Relaxed structures from a DFT study of La on Al's site in AlAs (F-43m)

They can include metastable forms and reference structures, such as a clean host or a free molecule. Learned potentials proposed many of the starting structures, and made any amorphous part.

A periodic cell (Al63As64La, charge +1, atomic moments summing to 0.6 μB), relaxed in r2SCAN:
128
Lattice="-11.3574 0 11.3574 0 11.3574 11.3574 -11.3574 11.3574 0" pbc="T T T"
Al -5.63 5.631 0.01
Al -0.001 2.828 2.829
Al -5.702 2.873 2.845
Al -8.526 5.724 2.832
Al -2.972 0.096 2.97
Al -11.386 8.431 2.983
As -4.265 4.277 4.26
As -7.102 7.121 4.256
As -9.952 9.95 4.261
As -12.784 12.806 4.29
Al -0.009 5.638 5.634
Al -5.679 0.04 5.679
Al -8.512 2.873 5.656
Al -2.848 2.875 5.7
Al -11.348 5.63 5.729
Al -5.681 5.696 5.676
Al -14.205 8.504 5.713
Al -8.528 8.52 5.685
Al -5.676 11.333 5.681
Al -11.375 11.359 5.694
Al -8.52 14.174 5.675
As -7.097 4.277 7.093
As -9.94 7.097 7.105
As -4.261 7.121 7.096
As -12.781 9.934 7.108
As -7.111 9.938 7.106
As -15.611 12.795 7.104
As -9.948 12.777 7.104
As -12.778 15.644 7.118
Al -8.387 0.096 8.386
Al -5.656 2.876 8.51
Al -8.525 5.675 8.523
Al -2.836 5.725 8.521
Al -17.003 8.504 8.51
Al -11.36 8.511 8.527
Al -5.692 8.519 8.523
Al -14.196 11.362 8.519
Al -8.53 11.357 8.527
Al -11.362 14.202 8.522
Al -5.671 14.171 8.522
Al -8.506 16.996 8.504
As -9.94 4.248 9.937
As -12.775 7.087 9.94
As -7.107 7.096 9.939
As -15.607 9.934 9.934
As -9.944 9.934 9.943
As -4.272 9.948 9.944
As -18.423 12.806 9.931
As -12.777 12.782 9.938
As -7.107 12.777 9.945
As -15.596 15.644 9.937
As -9.946 15.628 9.944
As -12.754 18.529 9.96
Al -5.724 5.637 11.348
Al -19.733 8.432 11.329
Al -17.021 11.359 11.341
Al -8.527 2.829 11.355
Al -11.358 5.665 11.357
Al -2.982 8.439 11.373
Al -14.188 8.511 11.355
Al -8.527 8.51 11.359
Al -11.358 11.358 11.357
Al -5.697 11.358 11.372
Al -14.193 14.202 11.353
Al -8.524 14.201 11.36
Al -2.816 14.166 11.356
Al -11.359 17.052 11.356
La -11.319 22.036 11.4
As -9.965 18.532 12.75
As -12.778 4.248 12.775
As -15.61 7.097 12.775
As -9.941 7.087 12.774
As -18.453 9.95 12.764
As -12.772 9.934 12.771
As -7.109 9.933 12.781
As -21.272 12.803 12.798
As -15.61 12.777 12.767
As -9.939 12.781 12.776
As -4.293 12.804 12.781
As -18.47 15.585 12.779
As -12.771 15.627 12.769
As -7.121 15.642 12.776
As -15.692 18.375 12.809
As -13.215 20.986 13.206
Al -14.192 5.676 14.19
Al -8.529 5.657 14.186
Al -17.029 8.52 14.187
Al -11.355 8.511 14.188
Al -5.711 8.505 14.204
Al -19.87 11.381 14.202
Al -14.187 11.357 14.186
Al -8.52 11.361 14.195
Al -17.04 14.173 14.195
Al -11.354 14.201 14.191
Al -14.211 16.995 14.21
As -12.776 7.096 15.608
As -15.609 9.938 15.604
As -9.934 9.933 15.606
As -18.444 12.757 15.629
As -12.769 12.777 15.608
As -7.105 12.792 15.61
As -21.294 15.585 15.602
As -15.623 15.581 15.626
As -9.939 15.642 15.595
As -18.461 18.421 15.612
As -12.811 18.367 15.698
As -15.673 21.268 15.674
Al -14.192 8.519 17.023
Al -8.511 8.505 17.004
Al -11.343 11.358 17.019
Al -14.193 14.171 17.045
Al -17.035 17.012 17.037
As -12.77 9.948 18.444
As -9.933 12.803 18.423
As -18.447 15.581 18.45
As -21.264 18.375 18.381
As -18.399 21.268 18.399
As -15.622 12.752 18.451
As -12.773 15.573 18.48
As -15.609 18.418 18.464
Al -11.34 8.439 19.734
Al -14.195 11.372 19.878
Al -11.359 14.164 19.901
Al -14.184 17.007 19.889
As -20.868 20.989 20.861
As -12.774 12.756 21.301
As -15.594 15.574 21.299
As -18.376 18.368 21.261

A periodic cell (Al26As27La, charge +2), relaxed in HSE06:
54
Lattice="-8.5181 0 8.5181 0 8.5181 8.5181 -8.5181 8.5181 0" pbc="T T T"
Al -5.731 3.057 2.791
Al -3.018 0.359 2.995
Al -8.598 5.65 3.066
As -4.268 4.378 4.251
As -7.127 7.157 4.284
As -9.936 10.07 4.362
Al -5.511 0.345 5.499
Al -2.804 3.062 5.715
Al -11.293 5.6 5.742
Al -5.722 5.71 5.702
Al -8.546 8.549 5.715
Al -5.671 11.314 5.651
As -7.113 4.239 7.093
As -9.932 7.097 7.104
As -4.308 7.159 7.104
As -7.135 10.001 7.11
As -12.672 10.067 7.1
As -9.868 13.04 7.171
Al -13.977 5.655 8.441
Al -5.789 2.736 8.507
Al -8.527 5.646 8.509
Al -11.32 8.548 8.494
Al -5.739 8.55 8.523
Al -2.744 11.253 8.51
Al -8.53 11.446 8.509
La -8.523 15.929 8.523
Al -3.082 5.662 8.581
As -15.736 9.77 9.816
As -9.943 4.241 9.924
As -7.123 7.097 9.913
As -12.751 7.156 9.913
As -9.924 9.999 9.906
As -4.385 10.069 9.913
As -12.88 12.637 9.938
As -7.187 13.03 9.853
As -10.542 15.425 10.53
Al -8.527 2.739 11.246
Al -5.759 5.604 11.276
Al -11.333 5.711 11.317
Al -8.51 8.549 11.301
Al -14.236 8.551 11.318
Al -11.384 11.311 11.368
As -9.932 7.16 12.732
As -7.116 10.061 12.658
As -15.618 12.642 12.674
As -12.787 9.886 12.77
As -12.775 15.467 12.76
As -9.953 12.631 12.869
Al -8.455 5.664 13.96
Al -11.336 8.551 14.221
Al -8.524 11.245 14.297
As -15.037 15.432 15.025
As -12.692 12.637 15.599
As -9.833 9.758 15.729

A periodic cell (Al26As27La, charge +1, net moment 1 μB), relaxed in HSE06:
54
Lattice="-8.5181 0 8.5181 0 8.5181 8.5181 -8.5181 8.5181 0" pbc="T T T"
Al -5.707 2.967 2.813
Al -2.95 0.195 2.944
Al -8.565 5.606 3.012
As -4.269 4.34 4.248
As -7.129 7.155 4.25
As -9.934 10.035 4.3
Al -5.571 0.195 5.57
Al -2.825 2.971 5.69
Al -11.335 5.681 5.702
Al -5.709 5.719 5.674
Al -8.542 8.559 5.691
Al -8.519 2.775 5.764
As -7.107 4.284 7.092
As -9.935 7.124 7.101
As -4.294 7.145 7.099
As -12.731 10.037 7.102
As -7.117 9.984 7.101
As -9.903 12.925 7.132
Al -11.275 2.777 8.518
Al -5.725 2.839 8.513
Al -14.025 5.608 8.472
Al -2.995 5.649 8.53
Al -8.521 5.691 8.515
Al -11.343 8.559 8.495
Al -5.709 8.553 8.525
Al -8.53 11.41 8.506
La -8.39 16.21 8.65
As -9.943 4.283 9.929
As -7.107 7.12 9.928
As -12.783 7.154 9.908
As -15.626 9.956 9.923
As -9.933 9.984 9.921
As -4.319 10.023 9.925
As -7.153 12.924 9.883
As -12.843 12.725 9.956
As -10.416 15.334 10.403
Al -8.52 2.837 11.308
Al -11.359 5.72 11.329
Al -5.7 5.693 11.335
Al -8.51 8.552 11.328
Al -14.195 8.58 11.358
Al -11.37 11.349 11.363
As -9.935 7.146 12.745
As -7.11 10.022 12.72
As -15.599 12.724 12.71
As -12.758 9.929 12.797
As -12.774 15.614 12.781
As -9.96 12.68 12.876
Al -8.502 5.65 14.041
Al -11.327 8.548 14.229
Al -14.192 11.349 14.184
As -15.152 15.338 15.142
As -12.68 12.681 15.594
As -9.851 9.833 15.708

A periodic cell (Al26As27La), relaxed in HSE06:
54
Lattice="-8.5181 0 8.5181 0 8.5181 8.5181 -8.5181 8.5181 0" pbc="T T T"
La -8.022 7.97 0.494
As -4.3 4.307 4.219
As -7.155 7.161 4.179
As -9.974 9.977 4.226
Al -2.876 2.882 5.641
Al -5.723 5.731 5.623
Al -8.56 8.557 5.651
Al -8.526 2.749 5.777
As -7.116 4.307 7.066
As -9.955 7.127 7.082
As -4.296 7.128 7.069
As -12.809 9.978 7.062
As -7.126 9.958 7.08
As -9.969 12.819 7.067
Al -11.261 2.749 8.512
Al -5.659 2.924 8.48
Al -2.944 5.642 8.48
Al -8.532 5.706 8.505
Al -5.705 8.535 8.506
Al -11.386 8.557 8.477
Al -8.558 11.384 8.479
As -9.97 4.307 9.92
As -7.109 7.114 9.928
As -12.857 7.161 9.881
As -9.956 9.958 9.911
As -4.303 9.981 9.915
As -12.793 12.772 9.933
As -7.161 12.867 9.875
As -15.401 10.256 10.152
As -10.281 15.381 10.171
Al -11.413 5.731 11.314
Al -5.691 5.686 11.345
Al -8.53 8.535 11.332
Al -5.728 11.424 11.309
Al -8.556 2.924 11.376
Al -14.106 8.638 11.448
Al -2.934 8.564 11.384
Al -11.363 11.364 11.353
Al -8.627 14.108 11.452
As -9.967 7.128 12.742
As -7.121 9.981 12.735
As -15.622 12.772 12.76
As -12.782 15.626 12.771
As -12.674 9.956 12.881
As -9.949 12.679 12.88
Al -8.556 5.641 14.091
Al -5.65 8.564 14.101
Al -14.202 11.363 14.191
Al -11.362 14.2 14.192
Al -11.251 8.544 14.305
As -15.38 15.378 15.269
As -12.674 12.677 15.604
As -9.755 9.795 15.802
Al -14.101 14.107 16.926

A periodic cell (Al26As27La, charge +1, net moment 1 μB), relaxed in HSE06:
54
Lattice="-8.5181 0 8.5181 0 8.5181 8.5181 -8.5181 8.5181 0" pbc="T T T"
Al -5.719 2.959 2.8
Al -2.956 0.186 2.935
Al -8.579 5.604 3.009
As -4.29 4.343 4.234
As -7.139 7.165 4.237
As -9.951 10.037 4.29
Al -5.587 0.191 5.566
Al -2.844 2.974 5.678
Al -11.337 5.676 5.699
Al -5.719 5.726 5.667
Al -8.556 8.565 5.681
Al -8.527 2.761 5.776
As -7.118 4.288 7.086
As -9.947 7.129 7.095
As -4.298 7.151 7.087
As -12.75 10.04 7.092
As -7.125 9.982 7.092
As -9.919 12.924 7.119
Al -11.261 2.755 8.514
Al -5.718 2.866 8.513
Al -14.022 5.59 8.458
Al -8.531 5.697 8.508
Al -2.99 5.667 8.523
Al -11.36 8.564 8.486
Al -5.715 8.551 8.515
Al -8.546 11.405 8.492
La -8.271 16.229 8.745
As -9.953 4.287 9.921
As -7.118 7.126 9.922
As -12.809 7.161 9.898
As -15.607 10.001 9.946
As -9.945 9.982 9.914
As -4.322 10.017 9.916
As -7.165 12.922 9.871
As -12.833 12.742 9.958
As -10.387 15.364 10.367
Al -8.529 2.858 11.318
Al -11.377 5.722 11.318
Al -5.709 5.7 11.331
Al -8.524 8.551 11.325
Al -14.19 8.605 11.368
Al -11.371 11.354 11.363
As -9.953 7.147 12.739
As -7.123 10.02 12.717
As -15.6 12.734 12.718
As -12.746 9.933 12.808
As -12.778 15.609 12.782
As -9.956 12.677 12.879
Al -8.519 5.658 14.039
Al -11.31 8.557 14.245
Al -14.193 11.351 14.183
As -15.169 15.337 15.143
As -12.67 12.668 15.595
As -9.809 9.79 15.747

A periodic cell (Al26As27La, charge -2), relaxed in HSE06:
54
Lattice="-8.5181 0 8.5181 0 8.5181 8.5181 -8.5181 8.5181 0" pbc="T T T"
Al -0.086 2.884 2.905
As -4.284 4.278 4.232
As -7.135 7.143 4.189
As -9.995 9.919 4.224
Al -2.865 2.814 5.648
Al -5.701 5.715 5.641
Al -8.527 2.81 5.722
Al -0.048 5.667 5.655
Al -8.56 8.517 5.652
As -12.805 9.915 7.047
As -7.088 4.292 7.064
As -9.951 7.107 7.084
As -4.269 7.127 7.073
As -7.126 9.947 7.062
As -9.977 12.78 7.056
Al -5.633 2.858 8.443
Al -11.311 2.814 8.506
Al -8.54 5.666 8.495
Al -2.87 5.658 8.466
Al -11.368 8.517 8.484
Al -5.707 8.519 8.49
Al -8.562 11.356 8.473
La -16.488 8.568 9.079
As -9.972 4.295 9.945
As -12.836 7.139 9.902
As -7.118 7.096 9.914
As -9.963 9.949 9.914
As -4.283 9.947 9.914
As -12.76 12.789 9.871
As -7.142 12.798 9.893
As -10.108 15.48 10.019
As -15.07 10.546 10.506
Al -5.716 5.609 11.312
Al -11.384 5.715 11.339
Al -8.542 8.518 11.332
Al -2.9 8.477 11.346
Al -11.37 11.37 11.345
Al -5.713 11.371 11.323
Al -8.592 14.146 11.374
Al -14.062 8.571 11.49
As -12.819 15.574 12.742
As -9.956 7.127 12.771
As -7.117 9.947 12.751
As -9.941 12.741 12.822
As -15.678 12.81 12.794
As -12.646 9.953 12.907
Al -5.692 8.482 14.143
Al -14.215 11.373 14.172
Al -11.364 14.193 14.187
Al -11.228 8.546 14.318
As -15.534 15.488 15.459
As -12.737 12.739 15.61
As -9.814 9.931 15.739
Al -14.184 14.146 16.967

A periodic cell (Al26As27La, charge -4), relaxed in HSE06:
54
Lattice="-8.5181 0 8.5181 0 8.5181 8.5181 -8.5181 8.5181 0" pbc="T T T"
La -8.113 9.005 1.121
Al -0.178 3.125 3.087
As -7.091 7.062 4.14
As -9.991 9.863 4.144
As -4.258 4.274 4.196
Al -2.827 2.807 5.579
Al -5.698 5.678 5.628
Al -8.517 8.486 5.557
Al -8.525 2.833 5.718
Al -14.2 8.499 5.712
As -7.1 9.946 6.939
As -9.953 7.064 7.001
As -4.243 7.086 7.049
As -12.75 9.982 7.026
As -9.945 12.793 7.012
As -7.032 4.238 7.089
Al -8.513 5.65 8.428
Al -11.349 8.521 8.41
Al -5.7 8.525 8.414
Al -8.504 11.351 8.405
Al -2.972 5.505 8.475
Al -14.437 10.972 8.585
As -12.909 12.598 9.843
As -9.968 4.279 9.866
As -12.723 7.068 9.853
As -7.102 7.094 9.867
As -9.913 9.934 9.852
As -4.275 9.943 9.856
As -7.097 12.781 9.858
As -10.134 15.431 9.891
Al -5.71 5.591 11.3
Al -11.32 5.706 11.322
Al -2.929 8.417 11.273
Al -8.509 8.524 11.324
As -15.034 10.641 11.257
Al -11.367 11.323 11.31
Al -5.688 11.345 11.301
Al -8.591 14.153 11.283
Al -13.954 8.442 11.456
As -12.853 15.579 12.74
As -9.917 7.131 12.78
As -7.089 9.938 12.76
As -9.94 12.73 12.753
As -12.499 9.835 12.886
As -15.737 13.085 12.933
Al -14.308 11.258 13.76
Al -11.423 14.128 14.148
Al -8.505 5.943 14.397
Al -11.138 8.536 14.367
As -12.901 12.685 15.481
As -9.746 9.935 15.768
As -15.649 15.868 15.814
Al -11.359 11.366 16.897
Al -14.204 14.222 16.901

A periodic cell (Al26As27La, charge -3, net moment 1 μB), relaxed in HSE06:
54
Lattice="-8.5181 0 8.5181 0 8.5181 8.5181 -8.5181 8.5181 0" pbc="T T T"
La -8.104 8.983 1.089
Al -0.143 3.091 3.05
As -7.109 7.054 4.148
As -9.994 9.873 4.15
As -4.255 4.277 4.197
Al -2.831 2.814 5.597
Al -5.701 5.675 5.637
Al -8.523 8.487 5.567
Al -8.519 2.832 5.72
Al -14.196 8.498 5.71
As -7.111 9.94 6.949
As -9.951 7.064 7.011
As -12.736 9.973 7.029
As -9.946 12.797 7.024
As -7.041 4.251 7.092
As -4.241 7.087 7.052
Al -8.506 5.669 8.444
Al -11.336 8.52 8.42
Al -5.701 8.524 8.415
Al -8.507 11.353 8.411
Al -2.97 5.511 8.481
Al -14.432 11.001 8.555
As -12.74 7.087 9.848
As -12.905 12.603 9.839
As -9.973 4.286 9.875
As -7.1 7.107 9.877
As -9.905 9.934 9.864
As -4.279 9.94 9.858
As -7.102 12.784 9.857
As -10.132 15.432 9.896
As -15.003 10.647 11.222
Al -5.712 5.602 11.291
Al -11.337 5.72 11.314
Al -2.929 8.419 11.276
Al -8.5 8.528 11.338
Al -11.364 11.323 11.306
Al -5.689 11.358 11.298
Al -8.602 14.134 11.289
Al -13.98 8.444 11.466
As -12.85 15.578 12.74
As -9.919 7.124 12.782
As -7.079 9.949 12.767
As -9.944 12.721 12.764
As -12.503 9.832 12.882
As -15.732 13.073 12.92
Al -14.326 11.234 13.766
Al -11.416 14.137 14.149
Al -8.503 5.925 14.389
Al -11.143 8.535 14.363
As -12.894 12.684 15.459
As -9.766 9.944 15.768
As -15.632 15.841 15.796
Al -11.377 11.368 16.903
Al -14.198 14.205 16.898

A periodic cell (Al26As27La, charge +2), relaxed in DD-RSH-CAM:
54
Lattice="-8.5181 0 8.5181 0 8.5181 8.5181 -8.5181 8.5181 0" pbc="T T T"
Al -0.01 2.738 2.728
Al -5.732 3.059 2.79
Al -3.021 0.36 2.998
Al -8.598 5.651 3.066
As -4.268 4.377 4.251
As -7.126 7.158 4.284
As -9.935 10.071 4.363
Al -5.508 0.347 5.496
Al -2.803 3.064 5.716
Al -11.294 5.602 5.741
Al -5.721 5.71 5.701
Al -8.546 8.549 5.715
Al -5.672 11.314 5.651
As -7.112 4.24 7.093
As -9.932 7.097 7.105
As -4.308 7.16 7.103
As -7.135 10.002 7.109
As -12.67 10.068 7.101
As -9.867 13.041 7.172
Al -13.977 5.655 8.441
Al -5.789 2.736 8.505
Al -8.527 5.646 8.509
Al -11.32 8.548 8.494
Al -5.739 8.55 8.523
Al -2.744 11.253 8.511
Al -8.53 11.446 8.509
La -8.523 15.918 8.523
Al -3.081 5.663 8.582
As -15.738 9.769 9.814
As -9.944 4.242 9.925
As -7.123 7.097 9.912
As -12.751 7.157 9.913
As -9.925 9.999 9.907
As -4.386 10.07 9.912
As -12.881 12.636 9.938
As -7.187 13.031 9.852
As -10.546 15.423 10.534
Al -5.758 5.605 11.277
Al -11.334 5.711 11.318
Al -8.51 8.548 11.301
Al -14.236 8.551 11.318
Al -11.384 11.312 11.368
As -9.932 7.161 12.732
As -7.117 10.062 12.657
As -15.618 12.641 12.673
As -12.787 9.886 12.77
As -12.776 15.467 12.76
As -9.953 12.631 12.87
Al -8.455 5.665 13.96
Al -11.336 8.551 14.222
Al -8.523 11.244 14.297
As -15.032 15.43 15.019
As -12.691 12.637 15.599
As -9.831 9.757 15.731

A periodic cell (Al26As27La, charge +1, net moment 1 μB), relaxed in DD-RSH-CAM:
54
Lattice="-8.5181 0 8.5181 0 8.5181 8.5181 -8.5181 8.5181 0" pbc="T T T"
Al -5.707 2.966 2.812
Al -2.946 0.204 2.939
Al -8.563 5.612 3.008
As -4.269 4.343 4.248
As -7.124 7.156 4.25
As -9.931 10.036 4.304
Al -5.576 0.205 5.574
Al -2.824 2.973 5.691
Al -11.338 5.68 5.699
Al -5.709 5.72 5.678
Al -8.54 8.556 5.691
Al -8.524 2.77 5.771
As -7.109 4.281 7.091
As -9.936 7.121 7.1
As -4.288 7.149 7.095
As -12.728 10.038 7.105
As -7.113 9.984 7.099
As -9.902 12.927 7.133
Al -11.268 2.772 8.513
Al -5.73 2.833 8.512
Al -14.028 5.614 8.474
Al -2.996 5.65 8.529
Al -8.521 5.69 8.515
Al -11.344 8.556 8.498
Al -5.707 8.551 8.523
Al -8.53 11.406 8.506
La -8.394 16.203 8.646
As -9.944 4.281 9.927
As -7.106 7.119 9.93
As -12.783 7.155 9.914
As -15.641 9.946 9.907
As -9.936 9.984 9.924
As -4.319 10.028 9.918
As -7.153 12.923 9.883
As -12.846 12.72 9.953
As -10.42 15.333 10.404
Al -8.521 2.831 11.303
Al -11.355 5.72 11.329
Al -5.697 5.692 11.339
Al -8.511 8.551 11.33
Al -14.201 8.585 11.351
Al -11.371 11.351 11.367
As -7.117 10.026 12.72
As -15.602 12.72 12.707
As -9.94 7.15 12.75
As -12.759 9.926 12.795
As -12.773 15.625 12.781
As -9.954 12.681 12.876
Al -8.504 5.65 14.04
Al -11.321 8.56 14.235
Al -14.188 11.352 14.182
As -15.151 15.337 15.137
As -12.68 12.681 15.6
As -9.835 9.819 15.725

A periodic cell (Al26As27La), relaxed in DD-RSH-CAM:
54
Lattice="-8.5181 0 8.5181 0 8.5181 8.5181 -8.5181 8.5181 0" pbc="T T T"
La -8.016 7.962 0.501
As -4.3 4.307 4.219
As -7.156 7.162 4.178
As -9.973 9.977 4.227
Al -2.876 2.882 5.641
Al -5.723 5.732 5.622
Al -8.559 8.556 5.651
Al -8.526 2.747 5.779
As -7.117 4.308 7.065
As -9.955 7.127 7.082
As -4.296 7.129 7.068
As -12.807 9.978 7.062
As -7.126 9.958 7.08
As -9.969 12.819 7.067
Al -11.259 2.747 8.512
Al -5.658 2.926 8.476
Al -2.946 5.641 8.477
Al -8.532 5.706 8.505
Al -5.706 8.535 8.505
Al -11.386 8.556 8.478
Al -8.557 11.383 8.479
As -9.972 4.308 9.919
As -7.109 7.114 9.928
As -12.858 7.161 9.881
As -9.956 9.958 9.911
As -4.304 9.983 9.914
As -12.793 12.772 9.932
As -7.161 12.868 9.874
As -15.399 10.263 10.154
As -10.289 15.377 10.175
Al -11.414 5.731 11.314
Al -5.691 5.686 11.345
Al -8.531 8.535 11.331
Al -5.728 11.425 11.309
Al -8.559 2.925 11.377
Al -14.107 8.638 11.448
Al -2.936 8.568 11.385
Al -11.363 11.364 11.353
Al -8.627 14.108 11.452
As -9.968 7.129 12.741
As -7.123 9.983 12.734
As -15.622 12.771 12.76
As -12.783 15.626 12.77
As -12.673 9.956 12.882
As -9.948 12.678 12.881
Al -8.559 5.64 14.089
Al -5.649 8.568 14.099
Al -14.202 11.363 14.191
Al -11.362 14.2 14.192
Al -11.248 8.545 14.307
As -15.376 15.374 15.261
As -12.672 12.676 15.605
As -9.749 9.79 15.809
Al -14.101 14.107 16.926

A periodic cell (Al26As27La, charge +1, net moment 1 μB), relaxed in DD-RSH-CAM:
54
Lattice="-8.5181 0 8.5181 0 8.5181 8.5181 -8.5181 8.5181 0" pbc="T T T"
Al -5.72 2.959 2.8
Al -2.955 0.188 2.934
Al -8.579 5.602 3.009
As -4.291 4.343 4.233
As -7.14 7.165 4.236
As -9.951 10.039 4.29
Al -5.588 0.192 5.567
Al -2.844 2.976 5.678
Al -11.338 5.677 5.698
Al -5.72 5.726 5.665
Al -8.557 8.565 5.681
Al -8.526 2.758 5.778
As -7.119 4.289 7.085
As -9.947 7.13 7.095
As -4.298 7.152 7.086
As -12.75 10.041 7.092
As -7.125 9.982 7.091
As -9.919 12.925 7.119
Al -11.259 2.753 8.514
Al -5.717 2.868 8.512
Al -14.022 5.588 8.458
Al -8.531 5.697 8.508
Al -2.989 5.668 8.521
Al -11.361 8.565 8.485
Al -5.715 8.551 8.514
Al -8.547 11.404 8.491
La -8.261 16.221 8.755
As -9.954 4.288 9.92
As -7.118 7.126 9.922
As -12.811 7.162 9.897
As -15.607 10.004 9.945
As -9.945 9.982 9.914
As -4.323 10.018 9.915
As -7.166 12.922 9.87
As -12.833 12.743 9.959
As -10.391 15.359 10.37
Al -8.531 2.859 11.318
Al -11.379 5.723 11.318
Al -5.708 5.701 11.332
Al -8.524 8.551 11.325
Al -14.19 8.607 11.368
Al -11.371 11.354 11.363
As -9.954 7.148 12.738
As -7.124 10.021 12.716
As -15.6 12.736 12.718
As -12.746 9.933 12.809
As -12.777 15.611 12.782
As -9.956 12.675 12.881
Al -8.521 5.659 14.04
Al -11.309 8.558 14.247
Al -14.194 11.351 14.183
As -15.165 15.332 15.138
As -12.668 12.666 15.594
As -9.803 9.785 15.752

A periodic cell (Al26As27La, charge -2), relaxed in DD-RSH-CAM:
54
Lattice="-8.5181 0 8.5181 0 8.5181 8.5181 -8.5181 8.5181 0" pbc="T T T"
Al -0.086 2.888 2.907
As -4.285 4.279 4.231
As -7.135 7.143 4.187
As -9.995 9.919 4.223
Al -2.869 2.814 5.645
Al -5.701 5.715 5.64
Al -8.528 2.811 5.721
Al -0.051 5.666 5.654
Al -8.558 8.517 5.651
As -12.806 9.915 7.048
As -7.089 4.293 7.063
As -9.951 7.109 7.084
As -4.27 7.128 7.071
As -7.126 9.947 7.062
As -9.977 12.777 7.055
Al -5.629 2.863 8.442
Al -11.311 2.815 8.506
Al -8.541 5.666 8.495
Al -2.872 5.656 8.462
Al -11.37 8.517 8.485
Al -5.708 8.519 8.49
Al -8.561 11.356 8.474
La -16.484 8.548 9.085
As -9.972 4.296 9.944
As -12.838 7.14 9.901
As -7.118 7.096 9.913
As -9.963 9.949 9.914
As -4.283 9.948 9.913
As -12.758 12.791 9.873
As -7.142 12.799 9.894
As -10.115 15.476 10.021
As -15.064 10.555 10.51
Al -5.717 5.61 11.311
Al -11.385 5.715 11.339
Al -8.542 8.518 11.331
Al -2.904 8.478 11.348
Al -11.369 11.369 11.345
Al -5.713 11.37 11.323
Al -8.591 14.145 11.373
Al -14.06 8.572 11.493
As -12.819 15.572 12.741
As -9.957 7.129 12.769
As -7.118 9.948 12.751
As -9.942 12.742 12.821
As -15.677 12.811 12.795
As -12.644 9.954 12.909
Al -5.691 8.482 14.139
Al -14.215 11.372 14.173
Al -11.364 14.193 14.187
Al -11.225 8.546 14.321
As -15.532 15.485 15.453
As -12.737 12.739 15.61
As -9.808 9.931 15.745
Al -14.184 14.145 16.968

A periodic cell (Al26As27La, charge -4), relaxed in DD-RSH-CAM:
54
Lattice="-8.5181 0 8.5181 0 8.5181 8.5181 -8.5181 8.5181 0" pbc="T T T"
La -8.123 8.991 1.129
Al -0.177 3.124 3.083
As -7.091 7.063 4.138
As -9.99 9.862 4.142
As -4.257 4.274 4.196
Al -2.828 2.805 5.58
Al -5.698 5.677 5.627
Al -8.518 8.486 5.558
Al -8.526 2.832 5.715
Al -14.202 8.497 5.713
As -7.1 9.947 6.938
As -9.954 7.064 7.001
As -4.244 7.088 7.048
As -12.754 9.982 7.029
As -9.944 12.792 7.007
As -7.033 4.236 7.089
Al -8.513 5.651 8.428
Al -11.349 8.52 8.411
Al -5.7 8.526 8.414
Al -8.504 11.352 8.404
Al -2.975 5.5 8.468
Al -14.434 10.981 8.588
As -12.908 12.6 9.846
As -9.969 4.279 9.864
As -12.727 7.069 9.852
As -7.102 7.095 9.867
As -9.912 9.934 9.851
As -4.275 9.943 9.856
As -7.096 12.781 9.858
As -10.141 15.423 9.888
Al -5.708 5.593 11.3
Al -11.321 5.706 11.321
Al -2.929 8.416 11.271
Al -8.51 8.524 11.324
As -15.024 10.65 11.254
Al -11.366 11.323 11.31
Al -5.688 11.346 11.301
Al -8.592 14.153 11.281
Al -13.952 8.443 11.458
As -12.853 15.581 12.741
As -9.918 7.131 12.781
As -7.088 9.938 12.76
As -9.939 12.731 12.753
As -12.498 9.836 12.888
As -15.736 13.084 12.932
Al -14.305 11.26 13.764
Al -11.424 14.128 14.148
Al -8.503 5.944 14.398
Al -11.135 8.536 14.37
As -12.902 12.685 15.482
As -9.739 9.934 15.773
As -15.653 15.873 15.82
Al -11.359 11.364 16.895
Al -14.207 14.222 16.899

A periodic cell (Al26As27La, charge -3, net moment 1 μB), relaxed in DD-RSH-CAM:
54
Lattice="-8.5181 0 8.5181 0 8.5181 8.5181 -8.5181 8.5181 0" pbc="T T T"
La -8.117 8.967 1.097
Al -0.142 3.092 3.049
As -7.109 7.056 4.145
As -9.992 9.872 4.147
As -4.255 4.277 4.197
Al -2.832 2.813 5.596
Al -5.7 5.674 5.636
Al -8.524 8.486 5.567
Al -8.52 2.831 5.718
Al -14.197 8.496 5.709
As -7.111 9.941 6.947
As -9.952 7.063 7.012
As -12.74 9.974 7.031
As -9.944 12.795 7.02
As -7.041 4.249 7.092
As -4.242 7.088 7.051
Al -8.506 5.669 8.444
Al -11.336 8.52 8.421
Al -5.702 8.525 8.415
Al -8.507 11.353 8.41
Al -2.973 5.506 8.473
Al -14.428 11.008 8.557
As -12.744 7.088 9.846
As -12.904 12.604 9.841
As -9.974 4.286 9.874
As -7.1 7.107 9.877
As -9.905 9.934 9.864
As -4.278 9.941 9.858
As -7.102 12.784 9.858
As -10.14 15.424 9.893
As -14.993 10.655 11.219
Al -5.711 5.604 11.291
Al -11.339 5.72 11.314
Al -2.928 8.418 11.274
Al -8.5 8.528 11.338
Al -11.362 11.324 11.306
Al -5.689 11.357 11.298
Al -8.602 14.135 11.287
Al -13.975 8.446 11.471
As -12.849 15.579 12.74
As -9.919 7.124 12.781
As -7.079 9.949 12.766
As -9.944 12.723 12.764
As -12.501 9.836 12.886
As -15.73 13.072 12.919
Al -14.322 11.236 13.77
Al -11.417 14.137 14.149
Al -8.502 5.926 14.39
Al -11.14 8.534 14.367
As -12.895 12.683 15.46
As -9.759 9.944 15.772
As -15.636 15.847 15.8
Al -11.377 11.367 16.902
Al -14.2 14.205 16.896
